Monoclinic BaSr3Ni4F16 from first principles

The starting structure is that of Ba3SrMg4F16 (Cm), with Mg replaced by Ni, Ba replaced by Sr, and Sr replaced by Ba.

VASP relaxed the atoms and the lattice in PBE+U, with PBE PAW potentials (F, Ni_pv, Sr_sv, Ba_sv_GW), a 520 eV cutoff, Gaussian smearing of 0.05 eV, U = 6.2 eV on Ni d and 6×6×6 k-points along the computed cell's own vectors. r2SCAN was run once at that geometry, with no U, from the same starting spins. The spins are collinear and spin–orbit coupling is left out, so no moment has an orbital part. An atom's moment is the part within a sphere round it, so the atoms' moments needn't add up to the cell's. In a test, such moments on V to Ni lay typically 0.2 to 0.4 μB from measured ordered moments. In a test, a search of spin orders like the one below ended with antiparallel spins for three in four known antiferromagnets, and with parallel ones for seven in eight ferromagnets.

Computing times, on virtual CPUs of a shared server
Method | k-points | Work | Runs | Total CPU time
PBE+U (VASP) | 6×6×6 | 1 cell of 24 atoms, relaxed | 6 | 23 h
r2SCAN (VASP) | 6×6×6 | 1 cell of 24 atoms, fixed geometry | 1 | 10 h
A total includes any relaxation, mostly from another method's geometry, and further runs for band edges, spin states, other properties or references, whose cells and meshes can differ.

The PBE+U formation energy is against the pure elements, each relaxed by the same method but with no U on Ni. It includes the fitted corrections of Wang et al. (2021) that the Materials Project uses: −0.462 eV for each F and −2.541 eV for each Ni. In a test on known compounds, such values lay typically 0.05 eV per atom from measured enthalpies, and over 0.18 in one case of ten. It doesn't show whether the crystal is stable against other compounds.

Net spin moment of the 24-atom cell: PBE+U gives 0.00 μB, r2SCAN gives 0.01 μB
Formation energy: PBE+U gives −3.277 eV/atom
Volume: PBE+U gives 14.28 Å³ per atom

In PBE+U the state given has antiparallel spins that cancel, and a gap at the computed k-points. Its spins started with sizes of 3 μB on Ni. The crystal was first relaxed from a start with parallel spins, and two other patterns of signs were then tried at that geometry. The lower lay 5 meV per atom of Ni below the first state, so it was relaxed in its turn and is the one given. The first had parallel spins, with a net moment of 8.00 μB for this cell. So small a difference leaves the true order open. The relaxation kept the symmetry of the atoms and their starting spins. Any distortions of under 0.02 Å were then averaged out.

The crystal is monoclinic (Cm). Its 24-atom cell in fractional coordinates:
a, b, c = 4.063, 9.635, 9.457 Å; α, β, γ = 73.88°, 102.41°, 102.17°
F 0.1604 0.601 0.7198
F 0.1634 0.1198 0.2071
F 0.8368 0.541 0.1325
F 0.8407 0.0419 0.6395
F 0.033 0.2973 0.7687
F 0.0317 0.7873 0.276
F 0.9686 0.9798 0.9575
F 0.9638 0.4765 0.4511
F 0.5842 0.1943 0.9741
F 0.5822 0.6743 0.4901
F 0.4164 0.7741 0.0588
F 0.41 0.2668 0.5533
F 0.2031 0.3943 0.0119
F 0.2029 0.879 0.5268
F 0.799 0.7453 0.8528
F 0.7982 0.2465 0.3499
Ni 0.0856 0.1851 0.9862
Ni 0.0851 0.6711 0.4991
Ni 0.9138 0.7594 0.0682
Ni 0.9132 0.2603 0.5662
Sr 0.344 0.4127 0.2753
Sr 0.3493 0.9192 0.7794
Sr 0.6616 0.4786 0.8447
Ba 0.653 0.9696 0.3363

Spin moments in μB, in the same order of atoms:
PBE+U: 0.03 0.02 −0.02 −0.02 0.00 0.00 0.00 0.00 0.04 0.04 −0.04 −0.04 0.02 0.02 −0.02 −0.02 1.84 1.84 −1.84 −1.84 0.00 0.00 0.00 0.00
r2SCAN: 0.04 0.04 −0.04 −0.04 0.00 0.00 0.00 0.00 0.06 0.06 −0.06 −0.06 0.04 0.03 −0.04 −0.04 1.76 1.76 −1.76 −1.76 0.00 0.00 0.00 0.00